Relaxed structures: FeCo2Ni

The amount of Ga in FeCo2Ni was varied, by putting it in place of one Ni atom in cells of 36 and 16 atoms. In each cell the atoms and the lattice relaxed.

Ga substituting for Ni in FeCo2Ni (R3m), 11.1% Ga, spin-polarized, relaxed in PBEsol:
36
Lattice="-3.6915 6.3939 0 -3.6894 -6.3927 -0.003 1.2333 0.712 8.1062" pbc="T T T"
Ni -2.453 -4.246 0.012
Ni -3.69 -2.13 0.008
Ni -1.239 -2.143 0.009
Ni -4.904 -0.002 0.012
Ni -2.476 -0.002 0.009
Ga 0 0 0.029
Ni -3.69 2.132 0.02
Ni -1.237 2.147 0.011
Ni -2.451 4.249 0.011
Co -3.69 -3.555 2.038
Co -4.924 -1.418 2.038
Co -2.454 -1.417 2.035
Co -3.688 0.714 2.045
Co -4.917 2.843 2.045
Co -2.462 2.841 2.05
Co -6.133 0.722 2.078
Co -1.249 0.722 2.082
Co -3.691 4.951 2.082
Co -3.691 -4.969 4.011
Co -4.917 -2.839 4.015
Co -2.461 -2.837 4.006
Co -6.148 -0.712 4.011
Co -3.688 -0.713 4.006
Co -1.232 -0.711 4.021
Co -4.916 1.425 4.006
Co -2.462 1.423 4.024
Co -3.69 3.55 4.024
Fe -2.456 -4.245 6.045
Fe -4.904 -0.004 6.045
Fe -0.009 -0.005 6.049
Fe -3.685 -2.127 6.077
Fe -1.23 -2.129 6.081
Fe -2.459 0 6.081
Fe -3.689 2.133 6.094
Fe -1.227 2.133 6.086
Fe -2.458 4.264 6.086

Ga substituting for Ni in FeCo2Ni (R3m), 25% Ga, spin-polarized, relaxed in PBEsol:
{"group": "R3m", "cell": {"a": 4.931, "c": 24.427}, "sites": [["Co", "3a", 0, 0, 0.2493], ["Co", "3a", 0, 0, 0.5019], ["Co", "9b", 0.0015, 0.5007, 0.5014], ["Co", "9b", 0.0044, 0.5022, 0.2479], ["Fe", "3a", 0, 0, 0.7498], ["Fe", "9b", 0.1681, 0.3363, 0.0846], ["Ga", "3a", 0, 0, 0.9987], ["Ni", "9b", 0.0007, 0.5003, 0.9996]]}
